Relaxed structures: BaAg2Sn2

In BaAg2Sn2, a fraction x of the Sn atoms was replaced by Ge. Every composition used one cell of 10 atoms with 4 of these sites, and the atoms and the lattice relaxed.

BaAg2Sn2 (Fmmm), relaxed in r2SCAN (our DFT code):
{"group": "Fmmm", "cell": {"a": 6.845, "b": 6.866, "c": 11.504}, "sites": [["Ag", "8f", 0.25, 0.25, 0.25], ["Ba", "4a", 0, 0, 0], ["Sn", "8i", 0, 0, 0.3746]]}

BaAg2Sn2 (Fmmm), relaxed in PBEsol (our DFT code):
{"group": "Fmmm", "cell": {"a": 6.747, "b": 6.775, "c": 11.375}, "sites": [["Ag", "8f", 0.25, 0.25, 0.25], ["Ba", "4a", 0, 0, 0], ["Sn", "8i", 0, 0, 0.374]]}

BaAg2Sn2 (Fmmm), relaxed in MS-PBEl (VASP):
{"group": "Fmmm", "cell": {"a": 6.83, "b": 6.849, "c": 11.465}, "sites": [["Ag", "8f", 0.25, 0.25, 0.25], ["Ba", "4a", 0, 0, 0], ["Sn", "8i", 0, 0, 0.3733]]}

BaAg2Sn2 (Fmmm), relaxed in r2SCAN+SOC (our DFT code):
{"group": "Fmmm", "cell": {"a": 6.85, "b": 6.855, "c": 11.497}, "sites": [["Ag", "8f", 0.25, 0.25, 0.25], ["Ba", "4a", 0, 0, 0], ["Sn", "8i", 0, 0, 0.3746]]}

BaAg2Sn2 (Fmmm), relaxed in HSE06 (our DFT code):
{"group": "Fmmm", "cell": {"a": 6.86, "b": 6.877, "c": 11.523}, "sites": [["Ag", "8f", 0.25, 0.25, 0.25], ["Ba", "4a", 0, 0, 0], ["Sn", "8i", 0, 0, 0.3756]]}

BaAg2Sn2 (Fmmm), relaxed in AM05 (SIESTA):
{"group": "Fmmm", "cell": {"a": 6.775, "b": 6.799, "c": 11.433}, "sites": [["Ag", "8f", 0.25, 0.25, 0.25], ["Ba", "4a", 0, 0, 0], ["Sn", "8i", 0, 0, 0.3748]]}

Ba2Ag4Sn3Ge (Amm2), relaxed in PBEsol (our DFT code):
{"group": "Amm2", "cell": {"a": 6.684, "b": 6.713, "c": 11.139}, "sites": [["Ag", "8f", 0.2683, 0.2229, 0.2465], ["Ba", "2a", 0, 0, 0.9975], ["Ba", "2b", 0.5, 0, 0.5092], ["Ge", "2b", 0.5, 0, 0.1113], ["Sn", "2a", 0, 0, 0.382], ["Sn", "2a", 0, 0, 0.6436], ["Sn", "2b", 0.5, 0, 0.8704]]}

Ba2Ag4Sn3Ge (Amm2), relaxed in HSE06 (our DFT code):
{"group": "Amm2", "cell": {"a": 6.801, "b": 6.818, "c": 11.278}, "sites": [["Ag", "8f", 0.2678, 0.2245, 0.2467], ["Ba", "2a", 0, 0, 0.9972], ["Ba", "2b", 0.5, 0, 0.5095], ["Ge", "2b", 0.5, 0, 0.1106], ["Sn", "2a", 0, 0, 0.3824], ["Sn", "2a", 0, 0, 0.6401], ["Sn", "2b", 0.5, 0, 0.8733]]}

Ba2Ag4SnGe3 (Amm2), relaxed in r2SCAN (our DFT code):
{"group": "Amm2", "cell": {"a": 6.636, "b": 6.644, "c": 10.881}, "sites": [["Ag", "8f", 0.2666, 0.2276, 0.7473], ["Ba", "2a", 0, 0, 0.0088], ["Ba", "2b", 0.5, 0, 0.4934], ["Ge", "2a", 0, 0, 0.6207], ["Ge", "2b", 0.5, 0, 0.1242], ["Ge", "2b", 0.5, 0, 0.8946], ["Sn", "2a", 0, 0, 0.3692]]}

Ba2Ag4SnGe3 (Amm2), relaxed in PBEsol (our DFT code):
{"group": "Amm2", "cell": {"a": 6.541, "b": 6.551, "c": 10.773}, "sites": [["Ag", "8f", 0.2669, 0.2277, 0.747], ["Ba", "2a", 0, 0, 0.0082], ["Ba", "2b", 0.5, 0, 0.4935], ["Ge", "2a", 0, 0, 0.6222], ["Ge", "2b", 0.5, 0, 0.1266], ["Ge", "2b", 0.5, 0, 0.8936], ["Sn", "2a", 0, 0, 0.3678]]}

Ba2Ag4SnGe3 (Amm2), relaxed in HSE06 (our DFT code):
{"group": "Amm2", "cell": {"a": 6.65, "b": 6.663, "c": 10.905}, "sites": [["Ag", "8f", 0.2658, 0.2287, 0.7473], ["Ba", "2a", 0, 0, 0.0087], ["Ba", "2b", 0.5, 0, 0.4936], ["Ge", "2a", 0, 0, 0.6199], ["Ge", "2b", 0.5, 0, 0.1229], ["Ge", "2b", 0.5, 0, 0.8949], ["Sn", "2a", 0, 0, 0.3708]]}

BaAg2Ge2 (started in Fmmm), relaxed in PBEsol (our DFT code):
{"group": "I4/mmm", "cell": {"a": 4.558, "c": 10.645}, "sites": [["Ag", "4d", 0, 0.5, 0.25], ["Ba", "2a", 0, 0, 0], ["Ge", "4e", 0, 0, 0.3814]]}

BaAg2Ge2 (Fmmm), relaxed in HSE06 (our DFT code):
{"group": "Fmmm", "cell": {"a": 6.553, "b": 6.561, "c": 10.775}, "sites": [["Ag", "8f", 0.25, 0.25, 0.25], ["Ba", "4a", 0, 0, 0], ["Ge", "8i", 0, 0, 0.3844]]}
